Crystal record: MgZn5S4Te2 (Cm)

MgZn5S4Te2 was derived from HgZn5S4Te2 (Cm; itself made from ZnS by substitution) by replacing Hg by Mg.

Structure relaxed by HSE06 in our DFT code. Also run on that structure: the hybrid DD-r2SCANH+SOC (our DFT code). Relaxed separately: r2SCAN (our DFT code).

Computing times, on virtual CPUs of a shared AMD EPYC server
Method | k-points | One run
HSE06 (our DFT code) | 4×4×2 | 95 s on 2 CPUs
r2SCAN (our DFT code) | 7×7×3 | 2.7 min on 1 CPU
r2SCAN+rVV10 (our DFT code) | 7×7×3 | 68 s on 1 CPU
DD-r2SCANH+SOC (our DFT code) | 4×4×2 | 4.9 min on 8 CPUs
One run is the wall time to compute the 12-atom cell from scratch, at fixed geometry with those k-points, plus any analysis of its bands, orbitals and charges, which differs between methods. One run of DD-r2SCANH+SOC (our DFT code) leaves out the run for its permittivity. Semilocal runs correct the energies, forces and stresses of HSE06 (our DFT code) for a coarse k-mesh, and a single run's time leaves them out.

The formation energy's elemental references include the S8 molecule. DD-r2SCANH is a dielectric-dependent global hybrid on r2SCAN, whose share of exact exchange is 1/ε∞. By the cell's electronic permittivity in r2SCAN, 1/ε∞ is 16.9%. The HSE06 k-mesh is coarse, which can put its gap about 0.05 eV off.

data_MgZn5S4Te2
_symmetry_space_group_name_H-M 'Cm'
_symmetry_Int_Tables_number 8
_cell_length_a 14.949
_cell_length_b 4.048
_cell_length_c 9.592
_cell_angle_alpha 90
_cell_angle_beta 105.74
_cell_angle_gamma 90
loop_
_atom_site_label
_atom_site_fract_x
_atom_site_fract_y
_atom_site_fract_z
S1 0.9841 0 0.3587
S2 0.266 0 0.4086
S3 0.6459 0 0.6688
S4 0.9358 0 0.7287
Zn1 0.1112 0 0.2511
Zn2 0.392 0 0.2965
Zn3 0.0555 0 0.6103
Zn4 0.4464 0 0.8642
Zn5 0.7145 0 0.9198
Te1 0.3221 0 0.0089
Te2 0.5974 0 0.0773
Mg1 0.7791 0 0.5572

Mg has 4 S at 2.45 to 2.50 Å.

At 0 K, HSE06 finds no imaginary vibration at the zone centre.

Property | HSE06 | r2SCAN | DD-r2SCANH+SOC
Band gap (eV) | 1.95 | 1.52 | 2.22
Formation energy (eV/atom) | −0.900 | −0.906 | n/a
Volume per atom (Å³) | 23.27 | 22.94 | n/a
Harmonic-mean electron mass (m_e) | n/a | 0.193 | n/a

In HSE06 the gap is nearly direct. LDA in the program GPAW disagrees on the band gap, giving 0.81 eV.